Relaxed structures: GaAl4As2Sb3

In GaAl4As2Sb3, one Sb atom in 12 (next to 3 Al and 1 Ga) was replaced by P or Se. All runs used one cell of 40 atoms, in which the atoms and the lattice relaxed.

GaAl4As2Sb3 (R3m), relaxed in r2SCAN:
{"group": "R3m", "cell": {"a": 4.224, "c": 51.72}, "sites": [["Al", "3a", 0, 0, 0.4017], ["Al", "3a", 0, 0, 0.603], ["Al", "3a", 0, 0, 0.797], ["Al", "3a", 0, 0, 0.9982], ["As", "3a", 0, 0, 0.7493], ["As", "3a", 0, 0, 0.9505], ["Ga", "3a", 0, 0, 0.1999], ["Sb", "3a", 0, 0, 0.1489], ["Sb", "3a", 0, 0, 0.3502], ["Sb", "3a", 0, 0, 0.5514]]}

GaAl4As2Sb3 (R3m), relaxed in PBEsol:
{"group": "R3m", "cell": {"a": 4.215, "c": 51.562}, "sites": [["Al", "3a", 0, 0, 0.0019], ["Al", "3a", 0, 0, 0.203], ["Al", "3a", 0, 0, 0.397], ["Al", "3a", 0, 0, 0.5982], ["As", "3a", 0, 0, 0.0497], ["As", "3a", 0, 0, 0.2508], ["Ga", "3a", 0, 0, 0.8], ["Sb", "3a", 0, 0, 0.4486], ["Sb", "3a", 0, 0, 0.6498], ["Sb", "3a", 0, 0, 0.8511]]}

P substituting for Sb (next to 3 Al and 1 Ga) in GaAl4As2Sb3 (R3m), 1 in 12, relaxed in r2SCAN:
{"group": "R3m", "cell": {"a": 8.396, "c": 51.392}, "sites": [["Al", "3a", 0, 0, 0.1032], ["Al", "3a", 0, 0, 0.2972], ["Al", "3a", 0, 0, 0.4971], ["Al", "3a", 0, 0, 0.904], ["Al", "9b", 0.0019, 0.501, 0.4985], ["Al", "9b", 0.0212, 0.5106, 0.2986], ["Al", "9b", 0.1673, 0.3345, 0.2352], ["Al", "9b", 0.1684, 0.3368, 0.4355], ["As", "3a", 0, 0, 0.2492], ["As", "3a", 0, 0, 0.4489], ["As", "9b", 0.001, 0.5005, 0.4506], ["As", "9b", 0.0042, 0.5021, 0.2506], ["Ga", "3a", 0, 0, 0.6952], ["Ga", "9b", 0.1671, 0.3342, 0.0332], ["P", "3a", 0, 0, 0.6481], ["Sb", "3a", 0, 0, 0.0514], ["Sb", "3a", 0, 0, 0.8519], ["Sb", "9b", 0.0014, 0.5007, 0.6488], ["Sb", "9b", 0.1675, 0.335, 0.1835], ["Sb", "9b", 0.1698, 0.3396, 0.3835]]}

P substituting for Sb (next to 3 Al and 1 Ga) in GaAl4As2Sb3 (R3m), 1 in 12, relaxed in PBEsol:
{"group": "R3m", "cell": {"a": 8.378, "c": 51.238}, "sites": [["Al", "3a", 0, 0, 0.0958], ["Al", "3a", 0, 0, 0.5031], ["Al", "3a", 0, 0, 0.7029], ["Al", "3a", 0, 0, 0.8968], ["Al", "9b", 0.0013, 0.5006, 0.0981], ["Al", "9b", 0.0038, 0.5019, 0.8978], ["Al", "9b", 0.1678, 0.3356, 0.8348], ["Al", "9b", 0.1774, 0.3549, 0.0347], ["As", "3a", 0, 0, 0.5514], ["As", "3a", 0, 0, 0.751], ["As", "9b", 0.1672, 0.3343, 0.8828], ["As", "9b", 0.1688, 0.3376, 0.0828], ["Ga", "3a", 0, 0, 0.3049], ["Ga", "9b", 0.001, 0.5005, 0.3001], ["P", "3a", 0, 0, 0.3518], ["Sb", "3a", 0, 0, 0.1479], ["Sb", "3a", 0, 0, 0.9485], ["Sb", "9b", 0.002, 0.501, 0.1499], ["Sb", "9b", 0.0068, 0.5034, 0.9498], ["Sb", "9b", 0.1675, 0.335, 0.6845]]}

Se substituting for Sb (next to 3 Al and 1 Ga) in GaAl4As2Sb3 (R3m), 1 in 12, relaxed in r2SCAN:
{"group": "R3m", "cell": {"a": 8.433, "c": 51.605}, "sites": [["Al", "3a", 0, 0, 0.1037], ["Al", "3a", 0, 0, 0.2963], ["Al", "3a", 0, 0, 0.4978], ["Al", "3a", 0, 0, 0.9031], ["Al", "9b", 0.0001, 0.5, 0.9016], ["Al", "9b", 0.0015, 0.5007, 0.4984], ["Al", "9b", 0.0049, 0.5025, 0.2968], ["Al", "9b", 0.1675, 0.335, 0.4365], ["As", "3a", 0, 0, 0.2488], ["As", "3a", 0, 0, 0.4499], ["As", "9b", 0.001, 0.5005, 0.4505], ["As", "9b", 0.0034, 0.5017, 0.2494], ["Ga", "3a", 0, 0, 0.7002], ["Ga", "9b", 0.0015, 0.5007, 0.7], ["Sb", "3a", 0, 0, 0.0519], ["Sb", "3a", 0, 0, 0.8512], ["Sb", "9b", 0.0012, 0.5006, 0.0511], ["Sb", "9b", 0.1669, 0.3339, 0.1834], ["Sb", "9b", 0.1672, 0.3344, 0.9822], ["Se", "3a", 0, 0, 0.6471]]}

Se substituting for Sb (next to 3 Al and 1 Ga) in GaAl4As2Sb3 (R3m), 1 in 12, relaxed in PBEsol:
{"group": "R3m", "cell": {"a": 8.416, "c": 51.358}, "sites": [["Al", "3a", 0, 0, 0.0965], ["Al", "3a", 0, 0, 0.5026], ["Al", "3a", 0, 0, 0.7039], ["Al", "3a", 0, 0, 0.896], ["Al", "9b", 0.0023, 0.5012, 0.8968], ["Al", "9b", 0.1667, 0.3334, 0.4317], ["Al", "9b", 0.1677, 0.3354, 0.8349], ["Al", "9b", 0.1693, 0.3385, 0.0364], ["As", "3a", 0, 0, 0.5507], ["As", "3a", 0, 0, 0.7515], ["As", "9b", 0.1672, 0.3344, 0.8829], ["As", "9b", 0.1686, 0.3373, 0.084], ["Ga", "3a", 0, 0, 0.3002], ["Ga", "9b", 0.1676, 0.3352, 0.6333], ["Sb", "3a", 0, 0, 0.1485], ["Sb", "3a", 0, 0, 0.948], ["Sb", "9b", 0.001, 0.5005, 0.15], ["Sb", "9b", 0.0015, 0.5008, 0.3511], ["Sb", "9b", 0.167, 0.3339, 0.2823], ["Se", "3a", 0, 0, 0.3523]]}
